Computed properties of Hf2NbMo3N6 (P-62m)

This crystal was built from TiMoN2 (P-6m2; itself made from NbN by substitution) by replacing Ti by Nb, then replacing 66.7% of the Nb by Hf in an ordered pattern.

Method
The DFT code relaxed the cell in PBEsol, with the DFT code's soft PAW datasets, plane waves to 420 eV, Gaussian smearing of 0.1 eV. A copy was also relaxed with the machine-learned potential PET-OMat-S.

Computing times, on virtual CPUs of a shared Intel Xeon (Granite Rapids) server
Method | k-points | One run
PBEsol | 7×7×5 | 87 s on 1 CPU
r2SCAN+SOC | 7×7×5 | 15 min on 2 CPUs
PET-OMat-S | n/a | under 1 s on 1 CPU
One run is the wall time to compute the 12-atom cell from scratch, at fixed geometry with those k-points, plus any analysis of its bands, orbitals and charges, which differs between methods.

The density of states is a broadened average over interpolated bands, and can be 20% or more from the value at the Fermi level itself.

Structure
The crystal is hexagonal (P-62m). Its primitive cell in POSCAR format:
Hf2NbMo3N6
1.0
4.3801 2.5289 0
0 -5.0578 0
0 0 -5.7201
N Hf Nb Mo
6 2 1 3
Direct
0 0.6658 0.2367
0.3324 0.3333 0.2367
0.6676 0.0009 0.2367
0 0.6658 0.7633
0.3324 0.3333 0.7633
0.6676 0.0009 0.7633
0.3333 0 0.5
0.6667 0.6667 0.5
0 0.3333 0.5
0.3333 0 0
0.6667 0.6667 0
0 0.3333 0

Properties
Property | Method and value
Formation energy (eV/atom) | PBEsol gives −1.023, PET-OMat-S gives −0.914
Volume per atom (Å³) | PBEsol gives 10.56, PET-OMat-S gives 10.83
Bulk modulus (GPa) | PBEsol gives 329, PET-OMat-S gives 312
Density of states within 0.4 eV of E_F (states/eV per atom) | PBEsol gives 0.29
Shear modulus (GPa) | PBEsol gives 204, PET-OMat-S gives 187
Debye temperature from elasticity (K) | PBEsol gives 655, PET-OMat-S gives 630

It has no band gap in PBEsol.

Stability
At 0 K, PBEsol finds no imaginary vibration at the zone centre. Its PBEsol energy of mixing from NbMoN2 and HfMoN2 in the P-6m2 structure is −14 meV/atom.